Relaxed structures: Pb

In pure Pb, every Pb atom was replaced by Al, Ge or Sn. Each began in the structure of Pb, and the atoms and the lattice relaxed within its symmetry.

Pb (P63/mmc), relaxed in PBE+rVV10L (VASP):
{"group": "P6_3/mmc", "cell": {"a": 3.506, "c": 5.79}, "sites": [["Pb", "2c", "1/3", "2/3", 0.25]]}

Pb (P63/mmc), relaxed in PBE (CP2K):
{"group": "P6_3/mmc", "cell": {"a": 3.578, "c": 5.902}, "sites": [["Pb", "2c", "1/3", "2/3", 0.25]]}

Al (P63/mmc), relaxed in PBE+rVV10L (VASP):
{"group": "P6_3/mmc", "cell": {"a": 2.826, "c": 4.789}, "sites": [["Al", "2c", "1/3", "2/3", 0.25]]}

Ge (P63/mmc), relaxed in PBEsol (GPAW):
{"group": "P6_3/mmc", "cell": {"a": 2.978, "c": 4.751}, "sites": [["Ge", "2c", "1/3", "2/3", 0.25]]}

Ge (P63/mmc), relaxed in PBE+rVV10L (VASP):
{"group": "P6_3/mmc", "cell": {"a": 3.027, "c": 4.83}, "sites": [["Ge", "2c", "1/3", "2/3", 0.25]]}

Ge (P63/mmc), relaxed in r2SCAN (our DFT code):
{"group": "P6_3/mmc", "cell": {"a": 3.001, "c": 4.799}, "sites": [["Ge", "2c", "1/3", "2/3", 0.25]]}

Ge (P63/mmc), relaxed in PBE (CP2K):
{"group": "P6_3/mmc", "cell": {"a": 3.078, "c": 4.862}, "sites": [["Ge", "2c", "1/3", "2/3", 0.25]]}

Sn (P63/mmc), relaxed in PBEsol (GPAW):
{"group": "P6_3/mmc", "cell": {"a": 3.341, "c": 5.394}, "sites": [["Sn", "2c", "1/3", "2/3", 0.25]]}

Sn (P63/mmc), relaxed in PBE+rVV10L (VASP):
{"group": "P6_3/mmc", "cell": {"a": 3.384, "c": 5.474}, "sites": [["Sn", "2c", "1/3", "2/3", 0.25]]}

Sn (P63/mmc), relaxed in PBE (CP2K):
{"group": "P6_3/mmc", "cell": {"a": 3.438, "c": 5.596}, "sites": [["Sn", "2c", "1/3", "2/3", 0.25]]}
